Computed properties of In3Se4 (Fd-3m)

This crystal was modelled from In3S4 (Fd-3m) by replacing S by Se.

How was it computed?
Structure relaxed by r2SCAN in our DFT code. Relaxed separately: the hybrid HSE06 (our DFT code), PBEsol (our DFT code) and the machine-learned potential PET-MAD-S 1.6.

Computing times, on virtual CPUs of a shared AMD EPYC server
Method | k-points | One run
r2SCAN (our DFT code) | 5×5×5 | 70 s on 1 CPU
PBEsol (our DFT code) | 5×5×5 | 36 s on 1 CPU
rSCAN (VASP) | 5×5×5 | not given
rMS-RPBEl (VASP) | 5×5×5 | not given
HSE06 (our DFT code) | 5×5×5 | 79 s on 12 CPUs
PET-MAD-S 1.6 | n/a | under 1 s on 1 CPU
One run is the wall time to compute the 14-atom cell from scratch, at fixed geometry with those k-points, plus any analysis of its bands, orbitals and charges, which differs between methods.

r2SCAN: This metal's shear constants change too much with the k-mesh or smearing to give. HSE06 tends to make a metal's bands too wide and its moments too large, so a GGA is often nearer to measurement. The density of states is a broadened average over interpolated bands, and can be 20% or more from the value at the Fermi level itself.

Where are the atoms?
The crystal is cubic (Fd-3m). Its primitive cell in POSCAR format:
In3Se4
1.0
0 5.7895 5.7895
5.7895 0 5.7895
5.7895 5.7895 0
Se In
8 6
Direct
0.8834 0.8834 0.8834
0.3666 0.3666 0.3666
0.9001 0.3666 0.3666
0.3499 0.8834 0.8834
0.8834 0.8834 0.3499
0.3666 0.3666 0.9001
0.3666 0.9001 0.3666
0.8834 0.3499 0.8834
0.75 0.75 0.75
0.5 0.5 0.5
0.125 0.125 0.125
0.625 0.125 0.125
0.125 0.125 0.625
0.125 0.625 0.125

What is known of its stability?
At 0 K, PBEsol finds no imaginary vibration at the zone centre.

What does the calculation predict?
Property | Method and value
Formation energy (eV/atom) | r2SCAN gives −0.618, HSE06 gives −0.547, PBEsol gives −0.451, PET-MAD-S 1.6 gives −0.628
Volume per atom (Å³) | r2SCAN gives 27.72, HSE06 gives 27.71, PBEsol gives 27.26, PET-MAD-S 1.6 gives 27.71
Bulk modulus (GPa) | r2SCAN gives 53, PBEsol gives 52, PET-MAD-S 1.6 gives 53
Density of states within 0.4 eV of E_F (states/eV per atom) | r2SCAN gives 0.32, HSE06 gives 0.29, PBEsol gives 0.32

It has no band gap in r2SCAN, and the states at the Fermi level are mainly In s and Se p. It has none in HSE06 either.